Crystal record: ZrNb2MoGe4 (R-3m)

ZrNb2MoGe4 was derived from ZrNb2MoC4 (R-3m; itself made from ZrNb3C4 by substitution) by replacing C by Ge.

Structure relaxed by r2SCAN in the program VASP. Relaxed separately: PBEsol (VASP) and the machine-learned potential PET-OMAD-S.

Computing times, on virtual CPUs of a shared Intel Xeon server
Method | k-points | One run
r2SCAN (VASP) | 12×12×12 | 3.8 min on 16 CPUs
PBEsol (VASP) | 12×12×12 | 2.6 min on 12 CPUs
TASK (VASP) | 12×12×12 | 4.5 min on 12 CPUs
PET-OMAD-S | n/a | under 1 s on 1 CPU
One run is the wall time to compute the 8-atom cell from scratch, at fixed geometry with those k-points, plus any analysis of its bands, orbitals and charges, which differs between methods.

The cell's proportions changed by 73% as it relaxed. A machine-learned potential finds that this structure, once disturbed, distorts and gains at least 61 meV per atom. The density of states is a broadened average over interpolated bands, and can be 20% or more from the value at the Fermi level itself.

data_ZrNb2MoGe4
_symmetry_space_group_name_H-M 'R-3m'
_symmetry_Int_Tables_number 166
_cell_length_a 4.312
_cell_length_b 4.312
_cell_length_c 25.747
_cell_angle_alpha 90
_cell_angle_beta 90
_cell_angle_gamma 120
loop_
_atom_site_label
_atom_site_fract_x
_atom_site_fract_y
_atom_site_fract_z
Ge1 0 0 0.386
Ge2 0 0 0.1365
Zr1 0 0 0
Nb1 0 0 0.2439
Mo1 0 0 0.5

Property | r2SCAN | PBEsol | PET-OMAD-S
Formation energy (eV/atom) | −0.164 | −0.242 | −0.267
Volume per atom (Å³) | 17.28 | 16.68 | 16.82
Density of states at E_F (states/eV per atom) | 0.87 | 0.85 | n/a

It has no band gap in r2SCAN.

At 0 K, PET-OMAD-S finds it unstable against strain.